Crystal record: TiNiCu2 (P4/nmm)

The starting structure is a calculated one from the Alexandria database (agm005640248).

Method
Structure relaxed by r2SCAN in our DFT code. Relaxed separately: the hybrid HSE06 (our DFT code), PBEsol (our DFT code) and the machine-learned potential MACE-MPA-0.

Computing times, on virtual CPUs of a shared AMD EPYC server
Method | k-points | One run
r2SCAN (our DFT code) | 11×11×3 | 53 s on 1 CPU
r2SCAN (GPAW) | 11×11×3 | not given
PBEsol (our DFT code) | 11×11×3 | 35 s on 1 CPU
r2SCAN (our DFT code, second run) | 11×11×3 | 22 s on 1 CPU
HSE06 (our DFT code) | 9×9×3 | 49 s on 4 CPUs
MACE-MPA-0 | n/a | under 1 s on 1 CPU
One run is the wall time to compute the 8-atom cell from scratch, at fixed geometry with those k-points, plus any analysis of its bands, orbitals and charges, which differs between methods.

The properties listed below are for a state with no moment on Ni. HSE06 tends to make a metal's bands too wide and its moments too large, so a GGA is often nearer to measurement. The density of states is a broadened average over interpolated bands, and can be 20% or more from the value at the Fermi level itself.

Structure
The crystal is tetragonal, P4/nmm (No. 129, origin choice 1), with a = 3.075 Å, c = 10.505 Å. Its sites are Ti 2c (1/2, 0, 0.1977); Ni 2c (0, 1/2, 0.3115); Cu 2c (1/2, 0, 0.4436), 2c (0, 1/2, 0.0591).

Stability
At 0 K, PBEsol finds an imaginary vibration in a supercell of 256 atoms, which may only come from too few k-points.

Properties
Property | Method and value
Formation energy (eV/atom) | r2SCAN gives −0.184, HSE06 gives −0.164, PBEsol gives −0.199, MACE-MPA-0 gives −0.175
Volume per atom (Å³) | r2SCAN gives 12.42, HSE06 gives 12.60, PBEsol gives 12.25, MACE-MPA-0 gives 12.86
Bulk modulus (GPa) | PBEsol gives 170, MACE-MPA-0 gives 145
Density of states at E_F (states/eV per atom) | r2SCAN gives 0.46, HSE06 gives 0.34, PBEsol gives 0.50
Shear modulus (GPa) | PBEsol gives 47, MACE-MPA-0 gives 38
Highest phonon at Γ (cm⁻¹) | PBEsol gives 291, MACE-MPA-0 gives 267

It has no band gap in r2SCAN. It has none in HSE06 either.